Computed properties of YZn2AlSi (Imm2)

YZn2AlSi was derived from CaZn2AlSi (Imm2) by replacing Ca by Y.

How was it computed?
The geometry is from r2SCAN (our DFT code, 500 eV cutoff) under symmetry constraints. Values from the hybrid HSE06 (our DFT code) follow a separate relaxation.

Computing times, on virtual CPUs of a shared AMD EPYC server
Method | k-points | One run
r2SCAN (our DFT code) | 9×9×9 | 60 s on 1 CPU
r2SCAN+rVV10 (our DFT code) | 9×9×9 | 37 s on 1 CPU
r2SCAN-L (VASP) | 9×9×9 | not given
HSEsol (our DFT code) | 7×7×7 | 89 s on 2 CPUs
HSE06 (our DFT code) | 7×7×7 | 87 s on 2 CPUs
One run is the wall time to compute the 5-atom cell from scratch, at fixed geometry with those k-points, plus any analysis of its bands, orbitals and charges, which differs between methods.

The plasma energy is the unscreened one, from the bands' slopes on the Fermi surface, which was sampled on a fine grid of its own, and not on the k-mesh. It is not the plasmon's energy, which is shifted by transitions between bands. Among metals that have been measured, Drude fits to optical data mostly come within 10% of such values for simple and noble metals. They are up to about 40% lower for transition metals and their compounds, and lower still for strongly correlated ones. The mean over directions is a root mean square. The resistivity is only the part that phonons cause in a perfect, ordered crystal, by the Boltzmann equation with harmonic phonons and no thermal expansion. In tests, half of 74 compounds measured 1.1 to 2 times r2SCAN's value, or 1.2 to 2.1 times PBEsol's, in part from their defects. A quarter measured more, carbides often several times as much, and a few about a third less than was computed. The mean over directions is the inverse of the mean conductivity, and is near a polycrystal's value. HSE06 tends to make a metal's bands too wide and its moments too large, so a GGA is often nearer to measurement.

Where are the atoms?
{"space_group": "Imm2 (No. 44)", "abc_angstrom": [4.046, 4.058, 10.681], "angles": [90, 90, 90], "sites": [["Al", "2b", 0.5, 0, 0.2521], ["Si", "2a", 0, 0, 0.3973], ["Y", "2a", 0, 0, 0.9984], ["Zn", "2a", 0, 0, 0.6162], ["Zn", "2b", 0, 0.5, 0.2529]]}

What is known of its stability?
At 0 K, r2SCAN finds no imaginary vibration in a supercell of 320 atoms.

What does the calculation predict?
Formation energy (eV/atom): r2SCAN gives −0.440, HSE06 gives −0.418
Volume per atom (Å³): r2SCAN gives 17.54, HSE06 gives 17.83
Resistivity from phonons at 300 K (mean over directions), in μΩ cm: r2SCAN gives 35.0
Drude plasma energy (mean over directions), in eV: r2SCAN gives 3.23

It has no band gap in r2SCAN. It has none in HSEsol or HSE06 either.